Relaxed structures: SiO2

One point defect at a time was put into strained SiO2: O vacancy; Si vacancy; F interstitial. The perfect cell has 24 atoms. Its lattice was held, and the atoms relaxed.

SiO2 (P42/mnm), under +1.2% of biaxial strain in the (001) plane, relaxed in PBE (VASP):
{"group": "P4_2/mnm", "cell": {"a": 4.284, "c": 2.678}, "sites": [["O", "4g", 0.1917, 0.1917, 0.5], ["Si", "2a", 0, 0, 0]]}

A neutral O vacancy in SiO2 (P42/mnm), under +1.2% of biaxial strain in the (001) plane, 24-atom cell, relaxed in PBE (VASP):
{"group": "Imm2", "cell": {"a": 6.059, "b": 10.71, "c": 6.059}, "sites": [["O", "2a", 0, 0, 0.2998], ["O", "2b", 0, 0.5, 0.3077], ["O", "2b", 0, 0.5, 0.6903], ["O", "4d", 0, 0.2473, 0.309], ["O", "4d", 0, 0.2513, 0.6929], ["O", "8e", 0.1907, 0.1238, 0.9922], ["O", "8e", 0.1917, 0.3761, 0.0027], ["Si", "2a", 0, 0, 0.0141], ["Si", "2b", 0, 0.5, 0.0012], ["Si", "4d", 0, 0.1185, 0.5086], ["Si", "4d", 0, 0.2502, 0], ["Si", "4d", 0, 0.3741, 0.4972]]}

A neutral Si vacancy in SiO2 (P42/mnm), under +1.2% of biaxial strain in the (001) plane, 24-atom cell, spin-polarized, relaxed in PBE (VASP):
{"group": "Immm", "cell": {"a": 6.059, "b": 6.059, "c": 10.71}, "sites": [["O", "4e", 0.1927, 0, 0], ["O", "4f", 0.182, 0, 0.5], ["O", "8l", 0, 0.2907, 0.1357], ["O", "8l", 0, 0.309, 0.3749], ["O", "8m", 0.1952, 0, 0.2529], ["Si", "2b", 0, 0.5, 0.5], ["Si", "4i", 0, 0, 0.1248], ["Si", "4i", 0, 0, 0.3753], ["Si", "4j", 0, 0.5, 0.2424]]}

A neutral F interstitial in SiO2 (P42/mnm), under +1.2% of biaxial strain in the (001) plane, 24-atom cell, spin-polarized, relaxed in PBE (VASP):
25
Lattice="4.2843 -4.2843 0 4.2843 4.2843 0 -4.2843 0 5.3552" pbc="T T T"
Si 4.28 -4.087 0.003
O 2.911 -1.29 0.003
F 6.861 -0.178 0.003
Si 4.261 -0.053 0.003
O 1.293 1.293 0.003
O 5.504 1.426 0.003
O 3.154 2.426 0.003
Si 2.118 -2.093 1.348
O 5.063 -0.886 1.34
O 0.766 -0.77 1.33
O 3.578 -3.241 1.441
O 3.417 0.718 1.372
Si 2.126 2.042 1.379
O 1.334 -2.989 2.625
O 2.903 3.008 2.618
O 2.903 -1.277 2.743
Si -0.022 -0.01 2.675
Si 4.262 -0.01 2.686
O 1.334 1.296 2.736
O 3.578 1.044 3.92
Si 2.126 -2.242 3.982
O 0.779 -0.886 4.021
O -0.867 0.718 3.989
Si 2.118 2.191 4.013
O 0.766 3.514 4.031
